Relaxed structures: Mn2FeB2

The amount of S in Mn2FeB2 was varied, by putting it in place of one B atom in cells of 20 and 10 atoms. In each cell the atoms and the lattice relaxed.

Mn2FeB2 (P4/mbm), spin-polarized, relaxed in HSE06 (doubtful):
{"group": "P4/mbm", "cell": {"a": 5.677, "c": 3.073}, "sites": [["B", "4h", 0.1119, 0.3881, 0.5], ["Fe", "2b", 0, 0, 0.5], ["Mn", "4g", 0.1783, 0.6783, 0]]}

S substituting for B in Mn2FeB2 (P4/mbm), 12.5% S, spin-polarized, relaxed in r2SCAN:
{"group": "Imm2", "cell": {"a": 6.117, "b": 7.86, "c": 7.872}, "sites": [["B", "2a", 0, 0, 0.3681], ["B", "2b", 0, 0.5, 0.1167], ["B", "2b", 0, 0.5, 0.883], ["B", "4d", 0, 0.1143, 0.0013], ["B", "4d", 0, 0.3829, 0.5022], ["Fe", "4d", 0, 0.2495, 0.2505], ["Fe", "4d", 0, 0.2532, 0.7503], ["Mn", "4c", 0.2373, 0.5, 0.3351], ["Mn", "4c", 0.248, 0.5, 0.6745], ["Mn", "8e", 0.2393, 0.3189, 0.996], ["S", "2a", 0, 0, 0.6204]]}

S substituting for B in Mn2FeB2 (P4/mbm), 12.5% S, spin-polarized, relaxed in PBEsol:
{"group": "Imm2", "cell": {"a": 5.995, "b": 7.587, "c": 7.703}, "sites": [["B", "2a", 0, 0, 0.3638], ["B", "2b", 0, 0.5, 0.118], ["B", "2b", 0, 0.5, 0.8782], ["B", "4d", 0, 0.119, 0.0003], ["B", "4d", 0, 0.3777, 0.5065], ["Fe", "4d", 0, 0.2506, 0.2475], ["Fe", "4d", 0, 0.2516, 0.7509], ["Mn", "4c", 0.2313, 0.5, 0.3409], ["Mn", "4c", 0.2496, 0, 0.1728], ["Mn", "8e", 0.2437, 0.3256, 0.9923], ["S", "2a", 0, 0, 0.6329]]}

S substituting for B in Mn2FeB2 (P4/mbm), 12.5% S, spin-polarized, relaxed in HSE06:
{"group": "Imm2", "cell": {"a": 6.282, "b": 8.028, "c": 8.088}, "sites": [["B", "2a", 0, 0, 0.3694], ["B", "2b", 0, 0.5, 0.1125], ["B", "2b", 0, 0.5, 0.8871], ["B", "4d", 0, 0.1103, 0.9976], ["B", "4d", 0, 0.3861, 0.5058], ["Fe", "4d", 0, 0.2488, 0.2512], ["Fe", "4d", 0, 0.2514, 0.7494], ["Mn", "4c", 0.2312, 0.5, 0.3323], ["Mn", "4c", 0.2494, 0.5, 0.6789], ["Mn", "8e", 0.2381, 0.3151, 0.9959], ["S", "2a", 0, 0, 0.6171]]}

S substituting for B in Mn2FeB2 (P4/mbm), 25% S, spin-polarized, relaxed in r2SCAN:
10
Lattice="0 0 3.1312 5.6489 0.0397 0 0.0397 5.6489 0" pbc="T T T"
Mn 1.823 1.129 0
Mn 4.673 1.868 0
Mn 0.883 3.688 0
Mn 3.973 4.667 0
Fe 5.626 0.053 1.566
B 3.598 0.793 1.566
B 0.64 2.155 1.566
Fe 2.857 2.822 1.566
B 5 3.484 1.566
S 2.174 4.979 1.566

S substituting for B in Mn2FeB2 (P4/mbm), 25% S, spin-polarized, relaxed in PBEsol (doubtful: the result may have an error that comes from the set-up or the analysis):
10
Lattice="0 0 2.974 5.5212 0.1829 0 0.1829 5.5212 0" pbc="T T T"
Mn 1.934 1.127 0
Mn 4.618 1.949 0
Mn 0.864 3.533 0
Mn 3.979 4.786 0
Fe 0.031 0.001 1.487
B 3.572 0.903 1.487
B 0.693 2.067 1.487
Fe 2.853 2.883 1.487
B 4.919 3.545 1.487
S 2.205 4.875 1.487

S substituting for B in Mn2FeB2 (P4/mbm), 25% S, spin-polarized, relaxed in HSE06:
10
Lattice="0 0 3.2191 5.7977 0.111 0 0.111 5.7977 0" pbc="T T T"
Mn 1.843 1.224 0
Mn 4.807 1.964 0
Mn 0.951 3.794 0
Mn 4.178 4.798 0
Fe 5.755 0.128 1.61
B 3.715 0.871 1.61
B 0.649 2.237 1.61
Fe 2.971 2.912 1.61
B 5.191 3.603 1.61
S 2.326 5.169 1.61
